Relaxed structures: CdZn2O3

In CdZn2O3, a fraction x of the Zn atoms was replaced by Mg. Every composition used one cell of 12 atoms with 4 of these sites, and the atoms and the lattice relaxed.

Cd2MgZn3O6 (P1), relaxed in PBEsol (Quantum ESPRESSO):
12
Lattice="-2.8866 -1.6715 -5.4142 0.0087 3.3523 -5.4217 2.9087 -1.6742 -5.4252" pbc="T T T"
Zn 0.032 0.017 -16.227
O 0.017 0.005 -14.222
Cd 0.039 0.004 -10.703
O 0.011 0.005 -8.519
Zn 1.014 -1.72 -8.149
Mg -1.975 -0.001 -8.123
Zn 0.999 1.736 -8.13
O 1.134 -1.734 -6.19
O -2.048 -0.099 -6.173
O 0.952 1.838 -6.165
Cd 0.013 -0.009 -5.532
O 0.004 -0.001 -3.326

CdMgZnO3 (P1), relaxed in r2SCAN (VASP):
12
Lattice="-2.9253 -1.6827 -5.4098 -0.0095 3.3659 -5.4049 2.9015 -1.68 -5.398" pbc="T T T"
O -0.017 0.011 -14.197
Mg 2.884 1.677 -10.798
Cd -0.031 0.011 -10.676
O -0.01 -0.009 -8.474
Mg 0.985 -1.731 -8.09
Zn -2.027 0.001 -8.104
Zn 0.989 1.742 -8.118
O 0.93 1.857 -6.156
O 1.124 -1.747 -6.149
O -2.092 -0.114 -6.139
Cd -0.005 0.001 -5.539
O -0.014 0.004 -3.308

CdMgZnO3 (P1), relaxed in PBEsol (Quantum ESPRESSO):
12
Lattice="-2.9215 -1.6838 -5.421 -0.0147 3.3494 -5.4075 2.8859 -1.6802 -5.403" pbc="T T T"
O -0.034 -0.012 -14.21
Mg 2.861 1.657 -10.803
Cd -0.046 -0.003 -10.699
O -0.023 -0.007 -8.51
Mg 0.966 -1.729 -8.103
Zn -2.018 -0.004 -8.114
Zn 0.979 1.718 -8.124
O 1.101 -1.739 -6.156
O -2.078 -0.116 -6.15
O 0.919 1.829 -6.167
Cd -0.012 -0.006 -5.515
O -0.006 0.003 -3.301

Cd2Mg3ZnO6 (P1), relaxed in PBEsol (Quantum ESPRESSO):
12
Lattice="-2.9197 -1.6958 -5.4114 -0.0024 3.3441 -5.3954 2.9085 -1.6921 -5.4065" pbc="T T T"
O -0.009 -0.028 -14.187
Mg -2.915 1.635 -10.796
Cd -0.023 -0.036 -10.705
O -0.006 -0.022 -8.511
Mg 0.986 -1.739 -8.097
Zn -2.003 -0.018 -8.12
Mg 0.991 1.696 -8.112
O -2.063 -0.13 -6.15
O 0.934 1.819 -6.16
O 1.123 -1.745 -6.137
Cd -0.002 -0.009 -5.494
O -0.007 -0.004 -3.285

CdMg2O3 (R3), relaxed in r2SCAN (VASP):
{"group": "R3", "cell": {"a": 5.839, "c": 16.162}, "sites": [["Cd", "3a", 0, 0, 0.3396], ["Cd", "3a", 0, 0, 0.6606], ["Mg", "3a", 0, 0, 0.9993], ["Mg", "9b", 0.0084, 0.6744, 0.8336], ["O", "3a", 0, 0, 0.2023], ["O", "3a", 0, 0, 0.524], ["O", "3a", 0, 0, 0.8745], ["O", "9b", 0.0337, 0.6767, 0.7127]]}

CdMg2O3 (R3), relaxed in PBEsol (Quantum ESPRESSO):
{"group": "R3", "cell": {"a": 5.843, "c": 16.155}, "sites": [["Cd", "3a", 0, 0, 0.3386], ["Cd", "3a", 0, 0, 0.6617], ["Mg", "3a", 0, 0, 0.0008], ["Mg", "9b", 0.0069, 0.6735, 0.8327], ["O", "3a", 0, 0, 0.1257], ["O", "3a", 0, 0, 0.4746], ["O", "3a", 0, 0, 0.7982], ["O", "9b", 0.0083, 0.6976, 0.9543]]}
